Relaxed structures: PtS2

A second layer was laid on a sheet of PtS2, in different stackings. The atoms and the in-plane lattice relaxed, and the threefold axis kept the layers from sliding.

A sheet of PtS2, two layers, parallel, S over a deeper S, relaxed in PBE+D3(BJ) (VASP):
6
Lattice="3.5552 0 0 -1.7776 3.0789 0 0 0 20.9686" pbc="T T F"
S 0 0 6.856
Pt 1.778 1.026 8.097
S 0 2.053 9.307
S 0 0 11.662
Pt 1.778 1.026 12.872
S 0 2.053 14.112
